Crystal record: TaNbSb2 (Cc)

This crystal was derived from TaNbP2 (C2; itself made from NbP by substitution) by rearranging the Nb and Ta atoms into a pattern of space group Pc, then replacing P by Sb, then rearranging the Nb and Ta atoms into a pattern of space group Cc.

The geometry is from PBEsol (VASP, 450 eV cutoff) under symmetry constraints. Values from the machine-learned potential PET-OMat-S+D3(BJ) follow a separate relaxation.

Computing times, on virtual CPUs of a shared server
Method | k-points | One run
PBEsol (VASP) | 5×4×4 | 3.8 min on 6 CPUs
SCAN (VASP) | 5×4×4 | 6.7 min on 6 CPUs
r2SCAN0 (VASP) | 3×2×2 | 8.2 min on 8 CPUs
PET-OMat-S+D3(BJ) | n/a | under 1 s on 1 CPU
One run is the wall time to compute the 16-atom cell from scratch, at fixed geometry with those k-points, plus any analysis of its bands, orbitals and charges, which differs between methods.

Monoclinic, Cc (No. 9), with a = 10.465 Å, b = 10.465 Å, c = 6.582 Å, β = 113.4°
Sb 4a (0.1467, 0.6874, 0.339), 4a (0.1459, 0.1878, 0.339), 4a (0.3964, 0.0628, 0.838), 4a (0.3963, 0.4379, 0.339)
Nb 4a (0.4360, 0.6875, 0.498), 4a (0.1859, 0.4377, 0.497)
Ta 4a (0.4356, 0.1876, 0.496), 4a (0.1858, 0.0626, 0.997)

Ta has 6 Sb at 2.77 to 2.79 Å; Nb has 6 Sb at 2.77 to 2.79 Å.

Property | PBEsol | PET-OMat-S+D3(BJ)
Formation energy (eV/atom) | −0.108 | −0.083
Volume per atom (Å³) | 20.68 | 20.78
Bulk modulus (GPa) | n/a | 143

It has no band gap in PBEsol.

At 0 K, PET-OMat-S+D3(BJ) finds no imaginary vibration in a supercell of 32 atoms.